Crystal record: Fe5RhPt2 (P3m1)

This crystal was built from Ru5RhPt2 (P3m1; itself made from Ru by substitution) by replacing Ru by Fe.

We optimised the atoms and lattice with plane-wave PBEsol in VASP, keeping the symmetry. We then ran r2SCAN (VASP) and TM (VASP) on the result. For comparison we relaxed it with the machine-learned potential MACE-MPA-0.

Computing times, on virtual CPUs of a shared Intel Xeon server
Method | k-points | One run
PBEsol (VASP) | 15×15×2 | 5.5 min on 2 CPUs
r2SCAN (VASP) | 15×15×2 | 12 min on 2 CPUs
TM (VASP) | 15×15×2 | 14 min on 2 CPUs
MACE-MPA-0 | n/a | under 1 s on 1 CPU
One run is the wall time to compute the 8-atom cell from scratch, at fixed geometry with those k-points, plus any analysis of its bands, orbitals and charges, which differs between methods.

A machine-learned potential finds that this structure, once disturbed, distorts and gains at least 15 meV per atom. TM is Tao and Mo's meta-GGA, which comes from an expansion of the density matrix. The density of states is a broadened average over interpolated bands, and can be 20% or more from the value at the Fermi level itself. The spins were started parallel, and another order may lie lower.

The crystal is trigonal, P3m1 (No. 156), with a = 2.646 Å, c = 17.052 Å. Its sites are Fe 1c (2/3, 1/3, 0.1884), 1b (1/3, 2/3, 0.3060), 1c (2/3, 1/3, 0.4251), 1b (1/3, 2/3, 0.8229), 1c (2/3, 1/3, 0.9435); Rh 1b (1/3, 2/3, 0.0659); Pt 1b (1/3, 2/3, 0.5507), 1c (2/3, 1/3, 0.6975).

Property | Method and value
Formation energy (eV/atom) | PBEsol gives 0.104, MACE-MPA-0 gives 0.032
Spin moment per atom (μB) | PBEsol gives 1.78, r2SCAN gives 2.00, TM gives 1.88
Volume per atom (Å³) | PBEsol gives 12.92, MACE-MPA-0 gives 13.53
Bulk modulus (GPa) | MACE-MPA-0 gives 158
Density of states at E_F (states/eV per atom) | PBEsol gives 1.47, r2SCAN gives 0.97, TM gives 1.26

It has no band gap in PBEsol, and the states at the Fermi level are mainly Fe d.

At 0 K, MACE-MPA-0 finds no imaginary vibration at the zone centre. In PBEsol it is unstable against its elements.